Computed properties of Ti6CN2O3 (C2/m)

The starting structure is a calculated one from the Alexandria database (agm004595707).

Method
The geometry is from r2SCAN (our DFT code, 500 eV cutoff) under symmetry constraints. Single-point runs followed with the hybrid HSE06 (our DFT code). Values from PBEsol (our DFT code) and the machine-learned potential MACE-MPA-0 follow a separate relaxation.

Computing times, on virtual CPUs of a shared AMD EPYC server
Method | k-points | One run
r2SCAN (our DFT code) | 10×5×10 | 1.7 min on 1 CPU
r2SCAN (VASP) | 10×5×10 | not given
PBEsol (our DFT code) | 10×5×10 | 60 s on 1 CPU
r2SCAN+D3(BJ)-ATM (our DFT code) | 10×5×10 | 57 s on 1 CPU
HSE06 (our DFT code) | 10×5×10 | 54 s on 8 CPUs
HSE12 (our DFT code) | 10×5×10 | 60 s on 8 CPUs
MACE-MPA-0 | n/a | under 1 s on 1 CPU
PBEsol+DMFT (w2dynamics) | 12×6×12 | not given
One run is the wall time to compute the 12-atom cell from scratch, at fixed geometry with those k-points, plus any analysis of its bands, orbitals and charges, which differs between methods. DMFT's k-points and times are for primitive cells, which can have fewer atoms, and one run covers its bands and all the iterations of its loop.

The formation energy's elemental references include diamond-cubic C. HSE06 tends to make a metal's bands too wide and its moments too large, so a GGA is often nearer to measurement. The density of states is a broadened average over interpolated bands, and can be 20% or more from the value at the Fermi level itself.

Structure
The crystal is monoclinic (C2/m). Its primitive cell in extended XYZ format, in Å:
12
Lattice="0 3.0142 0 -1.4663 0 5.8897 6.6098 -1.5071 0.0107" pbc="T T T"
C 0 0 0
N 3.432 0 3.938
N 1.711 1.507 1.962
O -0.733 0 2.945
O 4.159 0 0.997
O 0.984 1.507 4.903
Ti 1.977 0 0.575
Ti 3.166 1.507 5.326
Ti 1.456 0 3.345
Ti 3.687 1.507 2.556
Ti 5.424 0 4.508
Ti -0.28 1.507 1.393

Stability
At 0 K, PBEsol finds no imaginary vibration at the zone centre.

Properties
Property | r2SCAN | HSE06 | PBEsol | MACE-MPA-0
Formation energy (eV/atom) | −2.233 | n/a | −2.165 | −2.114
Volume per atom (Å³) | 9.78 | n/a | 9.58 | 9.89
Bulk modulus (GPa) | n/a | n/a | 250 | 212
Density of states within 0.4 eV of E_F (states/eV per atom) | 0.40 | 0.32 | 0.40 | n/a
Shear modulus (GPa) | n/a | n/a | 143 | 104
Debye temperature from elasticity (K) | n/a | n/a | 800 | 690

It has no band gap in r2SCAN, and the states at the Fermi level are mainly Ti d. It has none in HSE06 or HSE12 either. Dynamical mean-field theory (PBEsol+DMFT in w2dynamics; U = 4.6 eV and J = 0.57 eV on Ti d; a static U of 6 eV on N p and 8 eV on O p) describes the paramagnet at 600 K. Such results depend on U and J, and some true Mott insulators stay metals. The paramagnet is a Fermi liquid. It has a mass enhancement of 1.2 and no large unscreened d moment.